Relaxed structures: NbPdTe2

Sheets with different numbers of (100) layers were taken from layered NbPdTe2, stacked as in the bulk. Indices refer to the conventional cell of the ordered crystal (P21/c). Each sheet stands free in vacuum, and its atoms and in-plane lattice relaxed.

NbPdTe2 (P21/c), relaxed in rVV10:
{"group": "P2_1/c", "cell": {"a": 8.441, "b": 6.45, "c": 8.487, "beta": 118.55}, "sites": [["Nb", "4e", 0.0233, 0.5205, 0.8089], ["Pd", "4e", 0.1306, 0.1452, 0.059], ["Te", "4e", 0.2275, 0.728, 0.1428], ["Te", "4e", 0.3311, 0.238, 0.4091]]}

A sheet of NbPdTe2 (P21/c), 1 layer, relaxed in r2SCAN+D3(BJ):
16
Lattice="8.3185 0 0 0 6.4145 0 0 0 17.9091" pbc="T T F"
Te 2.092 1.527 6.557
Te 6.252 1.68 6.557
Te 0.301 4.688 7.3
Te 4.46 4.934 7.3
Pd 8.291 0.928 8.018
Pd 4.131 2.279 8.018
Nb 6.657 3.341 8.771
Nb 2.498 6.281 8.771
Nb 5.82 0.134 9.138
Nb 1.661 3.073 9.138
Pd 4.187 4.135 9.891
Pd 0.028 5.486 9.891
Te 3.858 1.48 10.61
Te 8.017 1.727 10.61
Te 2.067 4.734 11.352
Te 6.226 4.887 11.352

A sheet of NbPdTe2 (P21/c), 1 layer, relaxed in rVV10:
16
Lattice="8.4427 0 0 0 6.4615 0 0 0 17.9091" pbc="T T F"
Te 2.129 1.524 6.501
Te 6.35 1.707 6.501
Te 0.32 4.702 7.251
Te 4.542 4.991 7.251
Pd 8.414 0.943 8.002
Pd 4.193 2.288 8.002
Nb 6.745 3.373 8.769
Nb 2.524 6.319 8.769
Nb 5.919 0.142 9.14
Nb 1.698 3.088 9.14
Pd 4.25 4.174 9.907
Pd 0.028 5.518 9.907
Te 3.901 1.471 10.658
Te 8.122 1.76 10.658
Te 2.092 4.754 11.408
Te 6.314 4.938 11.408

A sheet of NbPdTe2 (P21/c), 2 layers, relaxed in r2SCAN+D3(BJ):
32
Lattice="8.3333 0 0 0 6.3952 0 0 0 25.3211" pbc="T T F"
Te 2.09 1.526 6.609
Te 6.257 1.672 6.609
Te 0.278 4.672 7.347
Te 4.444 4.921 7.347
Pd 8.301 0.919 8.065
Pd 4.135 2.279 8.065
Nb 6.656 3.328 8.831
Nb 2.489 6.265 8.831
Nb 5.829 0.128 9.175
Nb 1.663 3.07 9.175
Pd 4.185 4.122 9.956
Pd 0.018 5.471 9.956
Te 3.875 1.478 10.646
Te 8.042 1.719 10.646
Te 2.063 4.726 11.403
Te 6.23 4.866 11.403
Te 6.07 1.529 13.918
Te 1.903 1.669 13.918
Te 4.258 4.676 14.675
Te 0.092 4.917 14.675
Pd 3.948 0.925 15.365
Pd 8.115 2.273 15.365
Nb 2.304 3.325 16.146
Nb 6.471 6.268 16.146
Nb 1.477 0.13 16.49
Nb 5.644 3.067 16.49
Pd 8.165 4.117 17.257
Pd 3.999 5.476 17.257
Te 7.856 1.474 17.975
Te 3.689 1.723 17.975
Te 6.043 4.723 18.712
Te 1.876 4.869 18.712

A sheet of NbPdTe2 (P21/c), 2 layers, relaxed in rVV10:
32
Lattice="8.4635 0 0 0 6.452 0 0 0 25.3211" pbc="T T F"
Te 2.132 1.525 6.497
Te 6.363 1.7 6.497
Te 0.302 4.694 7.242
Te 4.534 4.984 7.242
Pd 8.435 0.934 7.991
Pd 4.203 2.292 7.991
Nb 6.754 3.365 8.767
Nb 2.523 6.313 8.767
Nb 5.937 0.133 9.122
Nb 1.705 3.093 9.122
Pd 4.258 4.169 9.916
Pd 0.026 5.509 9.916
Te 3.926 1.472 10.635
Te 8.157 1.754 10.635
Te 2.098 4.754 11.409
Te 6.33 4.924 11.409
Te 6.162 1.528 13.912
Te 1.931 1.698 13.912
Te 4.335 4.698 14.686
Te 0.103 4.98 14.686
Pd 4.002 0.943 15.405
Pd 8.234 2.283 15.405
Nb 2.323 3.359 16.199
Nb 6.555 6.319 16.199
Nb 1.506 0.139 16.554
Nb 5.738 3.087 16.554
Pd 8.289 4.16 17.33
Pd 4.057 5.518 17.33
Te 7.958 1.468 18.08
Te 3.726 1.758 18.08
Te 6.128 4.751 18.824
Te 1.897 4.926 18.824
